Crystal record: Gd2FeIn8 (P4/mmm)

The starting structure is that of Dy2CoGa8 (P4/mmm), with Dy replaced by Gd, Ga replaced by In, and Co replaced by Fe.

Method
VASP relaxed the atoms and the lattice in PBE+U, with PBE PAW potentials (Fe_pv, In_d, Gd), a 520 eV cutoff, Gaussian smearing of 0.1 eV, U = 6 eV on Gd f and 6×6×2 k-points along the computed cell's own vectors. The spins are collinear and spin–orbit coupling is left out, so no moment has an orbital part. An atom's moment is the part within a sphere round it, so the atoms' moments needn't add up to the cell's. In a test, such moments on V to Ni lay typically 0.2 to 0.4 μB from measured ordered moments. In a test, a search of spin orders like the one below ended with antiparallel spins for three in four known antiferromagnets, and with parallel ones for seven in eight ferromagnets.

Computing times, on virtual CPUs of a shared Intel Xeon server
Method | k-points | Work | Runs | Total CPU time
PBE+U (VASP) | 6×6×2 | 1 cell of 11 atoms, relaxed | 5 | 26 h
A total includes any relaxation, mostly from another method's geometry, and further runs for band edges, spin states, other properties or references, whose cells and meshes can differ.

The PBE+U formation energy is against the pure elements, each relaxed by the same method, and has no fitted corrections. In a test on known compounds, such values lay typically 0.05 eV per atom from measured enthalpies, and over 0.18 in one case of ten. It doesn't show whether the crystal is stable against other compounds.

Structure
The crystal is tetragonal (P4/mmm). Its 11-atom cell in POSCAR format:
Gd2FeIn8
1.0
4.6287 0 0
0 4.6287 0
0 0 12.3567
Fe In Gd
1 8 2
Direct
0 0 0
0.5 0 0.881
0 0.5 0.881
0.5 0 0.119
0 0.5 0.119
0.5 0 0.5
0 0.5 0.5
0.5 0.5 0.6907
0.5 0.5 0.3093
0 0 0.693
0 0 0.307

Spin moments in μB, in the same order of atoms:
PBE+U: −1.72 0.02 0.02 0.02 0.02 −0.01 −0.01 0.00 0.00 6.95 6.95

Results
Net spin moment of the 11-atom cell: PBE+U gives 12.96 μB
Formation energy: PBE+U gives −0.261 eV/atom
Volume: PBE+U gives 24.07 Å³ per atom

In PBE+U the state given has antiparallel spins that don't cancel, and no gap or one of under 0.1 eV. Its spins started with sizes of 3 μB on Fe and 7 μB on Gd. The crystal was first relaxed from a start with the spin of Gd opposed to those of the 3d metals, and two other patterns of signs were then tried at that geometry. The first state is the one given. The nearest other had parallel spins, with a net moment of 15.92 μB for this cell, and lay 13 meV per atom of Fe or Gd above it. An order that wasn't tried may lie lower. The relaxation kept the symmetry of the atoms and their starting spins. Any distortions of under 0.02 Å were then averaged out.